Sc2ZrS4 (Cmmm)

This crystal was modelled from Sc2HfS4 (Cmmm) by replacing Hf by Zr.

How was it computed?
Structure relaxed by PBEsol in our DFT code. Relaxed separately: the hybrid HSE06 (our DFT code).

Computing times, on virtual CPUs of a shared AMD EPYC server
Method | k-points | One run
PBEsol (our DFT code) | 6×6×10 | 29 s on 1 CPU
r2SCAN (our DFT code) | 6×6×10 | 40 s on 1 CPU
r2SCAN-L (VASP) | 6×6×10 | not given
HSE12s (our DFT code) | 5×5×8 | 63 s on 2 CPUs
HSE06 (our DFT code) | 5×5×8 | 61 s on 2 CPUs
One run is the wall time to compute the 7-atom cell from scratch, at fixed geometry with those k-points, plus any analysis of its bands, orbitals and charges, which differs between methods.

The formation energy's elemental references include the S8 molecule. The resistivity is only the part that phonons cause in a perfect, ordered crystal, by the Boltzmann equation with harmonic phonons and no thermal expansion. In tests, half of 74 compounds measured 1.1 to 2 times r2SCAN's value, or 1.2 to 2.1 times PBEsol's, in part from their defects. A quarter measured more, carbides often several times as much, and a few about a third less than was computed. The mean over directions is the inverse of the mean conductivity, and is near a polycrystal's value. HSE06 tends to make a metal's bands too wide and its moments too large, so a GGA is often nearer to measurement.

Where are the atoms?
{"space_group": "Cmmm (No. 65)", "abc_angstrom": [7.305, 10.128, 3.598], "angles": [90, 90, 90], "sites": [["S", "4g", 0.2474, 0, 0], ["S", "4j", 0, 0.2426, 0.5], ["Sc", "4e", 0.25, 0.25, 0], ["Zr", "2c", 0, 0.5, 0.5]]}

What does the calculation predict?
Property | Method and value
Formation energy (eV/atom) | PBEsol gives −1.940, HSE06 gives −2.019
Volume per atom (Å³) | PBEsol gives 19.02, HSE06 gives 19.58
Resistivity from phonons at 300 K (mean over directions), in μΩ cm | PBEsol gives 36.9
Bulk modulus (GPa) | PBEsol gives 82, HSE06 gives 81

It has no band gap in PBEsol, and the states at the Fermi level are mainly Sc d and Zr d. It has none in HSE12s or HSE06 either. r2SCAN in our DFT code disagrees on the resistivity from phonons at 300 K (mean over directions), giving 48.4 μΩ cm.

What is known of its stability?
At 0 K, PBEsol finds no imaginary vibration in a supercell of 112 atoms.